Relaxed structures: MoVSe4

In MoVSe4, one Se atom in 16 (next to 1 Mo and 2 V) was replaced by Cl or Bi. All runs used one cell of 24 atoms, in which the atoms and the lattice relaxed.

MoVSe4 (Pmma), spin-polarized, relaxed in r2SCAN+rVV10:
{"group": "Pmma", "cell": {"a": 12.846, "b": 3.306, "c": 5.782}, "sites": [["Mo", "2e", 0.25, 0, 0.3359], ["Se", "4i", 0.1251, 0, 0.6738], ["Se", "4j", 0.1238, 0.5, 0.165], ["V", "2f", 0.25, 0.5, 0.8326]]}

Cl substituting for Se (next to 1 Mo and 2 V) in MoVSe4 (Pmma), 1 in 16, spin-polarized, relaxed in r2SCAN+rVV10:
24
Lattice="0 6.597 0 -0.0023 -3.2985 -5.7601 -12.8614 0 -0.0058" pbc="T T T"
Se -11.27 -1.65 -4.815
Se -8.024 -1.649 -4.817
V -3.214 -1.616 -4.8
Se -8.024 1.649 -4.817
V -3.214 1.616 -4.8
Se -11.27 1.65 -4.815
Se -4.832 0 -3.904
Se -1.593 0 -3.882
Se -4.799 3.299 -3.885
Cl -1.697 3.299 -3.876
Mo -9.646 0 -3.829
Mo -9.644 3.299 -3.828
Mo -3.221 0 -1.955
Se -11.255 0 -1.883
Se -8.035 0 -1.885
Se -11.255 3.299 -1.882
Se -8.035 3.299 -1.883
Mo -3.207 3.299 -1.923
V -9.644 1.649 -0.974
V -9.644 4.948 -0.974
Se -1.591 1.637 -0.943
Se -4.831 1.657 -0.939
Se -4.831 4.94 -0.939
Se -1.591 4.96 -0.943

Cl substituting for Se (next to 1 Mo and 2 V) in MoVSe4 (Pmma), 1 in 16, spin-polarized, relaxed in rVV10:
24
Lattice="0 6.6908 0 -0.0033 -3.3454 -5.8288 -12.8822 0 -0.0081" pbc="T T T"
Se -11.323 -1.673 -4.875
Se -8.01 -1.673 -4.876
V -3.214 -1.652 -4.877
Se -11.323 1.673 -4.875
Se -8.01 1.673 -4.876
V -3.214 1.652 -4.877
Se -4.849 0 -3.953
Mo -9.664 0 -3.877
Se -1.58 0 -3.933
Mo -9.664 3.345 -3.877
Se -4.834 3.345 -3.942
Cl -1.681 3.345 -3.938
Mo -3.223 0 -1.967
Mo -3.211 3.345 -1.956
Se -11.295 0 -1.899
Se -8.031 0 -1.901
Se -11.295 3.345 -1.897
Se -8.033 3.345 -1.9
V -9.663 1.672 -0.967
Se -1.56 1.668 -0.957
V -9.663 5.019 -0.967
Se -1.56 5.023 -0.957
Se -4.865 1.685 -0.949
Se -4.865 5.006 -0.949

Bi substituting for Se (next to 1 Mo and 2 V) in MoVSe4 (Pmma), 1 in 16, spin-polarized, relaxed in r2SCAN+rVV10:
24
Lattice="0 6.6139 0 0.0226 -3.307 -5.7684 -13.087 0 0.0533" pbc="T T T"
Se -8.137 -1.654 -4.813
Se -11.373 -1.646 -4.828
V -3.395 -1.599 -4.766
Se -11.373 1.646 -4.828
V -3.395 1.599 -4.766
Se -8.137 1.654 -4.813
Se -4.904 3.307 -3.862
Mo -9.755 0 -3.822
Se -4.992 0 -3.82
Se -1.704 0 -3.807
Mo -9.763 3.307 -3.834
Bi -1.18 3.307 -3.779
Se -11.385 0 -1.886
Se -8.157 0 -1.872
Mo -3.339 0 -1.868
Se -11.374 3.307 -1.888
Se -8.168 3.307 -1.877
Mo -3.339 3.307 -1.905
V -9.769 1.645 -0.972
V -9.769 4.969 -0.972
Se -1.701 1.632 -0.873
Se -4.981 1.665 -0.929
Se -4.981 4.949 -0.929
Se -1.701 4.981 -0.873

Bi substituting for Se (next to 1 Mo and 2 V) in MoVSe4 (Pmma), 1 in 16, spin-polarized, relaxed in rVV10:
24
Lattice="0 6.6762 0 0.0257 -3.3381 -5.8142 -13.1784 0 0.0604" pbc="T T T"
Se -11.471 -1.655 -4.875
Se -8.165 -1.663 -4.859
Se -11.471 1.655 -4.875
Se -8.165 1.663 -4.859
V -3.412 -1.712 -4.778
V -3.412 1.712 -4.778
Se -5.003 0 -3.89
Mo -9.825 3.338 -3.882
Se -5.038 3.338 -3.878
Mo -9.822 0 -3.832
Se -1.721 0 -3.832
Bi -1.09 3.338 -3.833
Mo -3.375 3.338 -1.965
Se -11.496 0 -1.893
Se -8.177 0 -1.879
Mo -3.369 0 -1.874
Se -11.44 3.338 -1.895
Se -8.223 3.338 -1.886
V -9.835 1.629 -0.964
V -9.835 5.047 -0.964
Se -5.03 1.694 -0.903
Se -1.714 1.652 -0.873
Se -5.03 4.982 -0.903
Se -1.714 5.024 -0.873
